Cd6Zn2SSe7 (P3m1)

The starting structure is that of CdSe (P6_3mc), with 1/4 of the Cd replaced by Zn and 1/8 of the Se replaced by S in one ordered arrangement.

How was it computed?
Our DFT code relaxed the cell in HSE06, with our DFT code's soft PAW datasets, plane waves to 420 eV, Gaussian smearing of 0.02 eV. A copy was also relaxed with r2SCAN (our DFT code).

Computing times, on virtual CPUs of a shared Intel Xeon server
Method | k-points | One run
HSE06 (our DFT code) | 8×8×1 | 6.3 min on 8 CPUs
HSE06 (VASP) | 4×4×1 | not given
r2SCAN (our DFT code) | 8×8×1 | 2.6 min on 4 CPUs
r2SCAN+SOC (our DFT code) | 8×8×1 | 2.6 min on 6 CPUs
HISS (our DFT code) | 4×4×1 | 4 min on 4 CPUs
One run is the wall time to compute the 16-atom cell from scratch, at fixed geometry with those k-points, plus any analysis of its bands, orbitals and charges, which differs between methods. Semilocal runs correct the energies, forces and stresses of HSE06 (VASP) and HISS (our DFT code) for a coarse k-mesh, and a single run's time leaves them out.

The formation energy's elemental references include the S8 molecule.

Where are the atoms?
The crystal is trigonal (P3m1). Its primitive cell in POSCAR format:
Cd6Zn2SSe7
1.0
2.1189 -3.67 0
2.1189 3.67 0
0 0 27.8525
S Zn Se Cd
1 2 7 6
Direct
0.3333 0.6667 0.1
0.3333 0.6667 0.2504
0.3333 0.6667 0.4953
0.6667 0.3333 0.2245
0.6667 0.3333 0.4694
0.3333 0.6667 0.3392
0.6667 0.3333 0.7138
0.3333 0.6667 0.5841
0.6667 0.3333 0.9739
0.3333 0.6667 0.8439
0.6667 0.3333 0.1288
0.6667 0.3333 0.3739
0.6667 0.3333 0.6186
0.3333 0.6667 0.7487
0.6667 0.3333 0.8787
0.3333 0.6667 0.0087

What does the calculation predict?
Property | Method and value
Band gap (eV) | HSE06 gives 1.60, r2SCAN gives 1.14
Formation energy (eV/atom) | HSE06 gives −0.777, r2SCAN gives −0.770
Volume per atom (Å³) | HSE06 gives 27.07, r2SCAN gives 26.85

In HSE06 the gap is direct; the valence edge is mainly Se p; the conduction edge is mainly Cd s and Se s. Local-orbital rev-vdW-DF2 in the program CP2K disagrees on the band gap, giving 0.43 eV. LDA in the program VASP disagrees on the band gap, giving 0.51 eV.

What is known of its stability?
At 0 K, the machine-learned potential MACE-MPA-0 finds no imaginary vibration in a supercell of 64 atoms.